Relaxed structures: MgGeN2

Biaxial strain was applied to MgGeN2 in the (0001) plane. Positive strain is tensile. Indices refer to the conventional cell of the ordered crystal (R-3m). The atoms and the rest of the lattice relaxed, so that the only stress is the imposed one.

MgGeN2 (R-3m), -2% biaxial strain in the (0001) plane, relaxed in PBEsol:
{"group": "R-3m", "cell": {"a": 2.905, "c": 14.995}, "sites": [["Ge", "3a", 0, 0, 0], ["Mg", "3b", 0, 0, 0.5], ["N", "6c", 0, 0, 0.2588]]}

MgGeN2 (R-3m), -1% biaxial strain in the (0001) plane, relaxed in PBEsol:
{"group": "R-3m", "cell": {"a": 2.935, "c": 14.958}, "sites": [["Ge", "3a", 0, 0, 0], ["Mg", "3b", 0, 0, 0.5], ["N", "6c", 0, 0, 0.2589]]}

MgGeN2 (R-3m), +1% biaxial strain in the (0001) plane, relaxed in PBEsol:
{"group": "R-3m", "cell": {"a": 2.994, "c": 14.884}, "sites": [["Ge", "3a", 0, 0, 0], ["Mg", "3b", 0, 0, 0.5], ["N", "6c", 0, 0, 0.259]]}

MgGeN2 (R-3m), +2% biaxial strain in the (0001) plane, relaxed in PBEsol:
{"group": "R-3m", "cell": {"a": 3.024, "c": 14.847}, "sites": [["Ge", "3a", 0, 0, 0], ["Mg", "3b", 0, 0, 0.5], ["N", "6c", 0, 0, 0.2591]]}

MgGeN2 (R-3m), +2% biaxial strain in the (0001) plane, other dimensions held, relaxed in PBEsol:
{"group": "R-3m", "cell": {"a": 3.024, "c": 14.921}, "sites": [["Ge", "3a", 0, 0, 0], ["Mg", "3b", 0, 0, 0.5], ["N", "6c", 0, 0, 0.2592]]}
